Computed properties of Hf2SeS (Imm2)

Hf2SeS was modelled from Ti2SeS (Imm2; itself made from TiS by substitution) by replacing Ti by Hf.

Structure relaxed by r2SCAN in the program VASP. Relaxed separately: PBEsol (VASP) and the machine-learned potential PET-MAD-S 1.6.

Computing times, on virtual CPUs of a shared Intel Xeon server
Method | k-points | One run
r2SCAN (VASP) | 12×12×12 | not given
r2SCAN (GPAW) | 12×12×12 | 5.6 min on 8 CPUs
PBEsol (VASP) | 12×12×12 | not given
LAK (VASP) | 12×12×12 | not given
PET-MAD-S 1.6 | n/a | under 1 s on 1 CPU
One run is the wall time to compute the 4-atom cell from scratch, at fixed geometry with those k-points, plus any analysis of its bands, orbitals and charges, which differs between methods.

The formation energy's elemental references include the S8 molecule. The density of states is a broadened average over interpolated bands, and can be 20% or more from the value at the Fermi level itself.

Property | r2SCAN | PBEsol | PET-MAD-S 1.6
Formation energy (eV/atom) | −1.498 | −1.452 | −1.472
Volume per atom (Å³) | 18.14 | 17.68 | 18.15
Bulk modulus (GPa) | n/a | n/a | 135
Density of states at E_F (states/eV per atom) | 0.06 | 0.07 | n/a

It has no band gap in r2SCAN, and the states at the Fermi level are mainly Hf d.

At 0 K, PET-MAD-S 1.6 finds no imaginary vibration in a supercell of 32 atoms.

{"space_group": "Imm2 (No. 44)", "abc_angstrom": [3.448, 7.045, 5.976], "angles": [90, 90, 90], "sites": [["S", "2b", 0.5, 0, 0.4975], ["Hf", "4d", 0, 0.2451, 0.6661], ["Se", "2a", 0, 0, 0.0035]]}